Relaxed structures: GeSiO4

Biaxial strain was applied to GeSiO4 in the (010) plane. Positive strain is tensile. Indices refer to the conventional cell of the ordered crystal (C2221). On the tetragonal axes of the simpler crystal in which Si and Ge aren't told apart, (010) is of the type {110}. The atoms and the rest of the lattice relaxed, so that the only stress is the imposed one.

GeSiO4 (C2221), +0.5% biaxial strain in the (010) plane, relaxed in PBEsol (VASP):
{"group": "C222_1", "cell": {"a": 7.072, "b": 7.111, "c": 7.049}, "sites": [["Ge", "4b", 0, 0.312, 0.75], ["O", "8c", 0.0528, 0.1805, 0.9515], ["O", "8c", 0.1884, 0.4582, 0.6897], ["Si", "4a", 0.1867, 0, 0]]}

GeSiO4 (C2221), +1% biaxial strain in the (010) plane, relaxed in PBEsol (VASP):
{"group": "C222_1", "cell": {"a": 7.062, "b": 7.146, "c": 7.084}, "sites": [["Ge", "4b", 0, 0.3105, 0.75], ["O", "8c", 0.0537, 0.1794, 0.9502], ["O", "8c", 0.1878, 0.4564, 0.6886], ["Si", "4a", 0.1876, 0, 0]]}

GeSiO4 (C2221), +1.5% biaxial strain in the (010) plane, relaxed in PBEsol (VASP):
{"group": "C222_1", "cell": {"a": 7.052, "b": 7.182, "c": 7.119}, "sites": [["Ge", "4b", 0, 0.3089, 0.75], ["O", "8c", 0.0546, 0.1783, 0.9488], ["O", "8c", 0.1872, 0.4547, 0.6874], ["Si", "4a", 0.1884, 0, 0]]}

GeSiO4 (C2221), +1.5% biaxial strain in the (010) plane, other dimensions held, relaxed in PBEsol (VASP):
{"group": "C222_1", "cell": {"a": 7.08, "b": 7.182, "c": 7.119}, "sites": [["Ge", "4b", 0, 0.3086, 0.75], ["O", "8c", 0.0557, 0.178, 0.9484], ["O", "8c", 0.1864, 0.4542, 0.6871], ["Si", "4a", 0.1893, 0, 0]]}
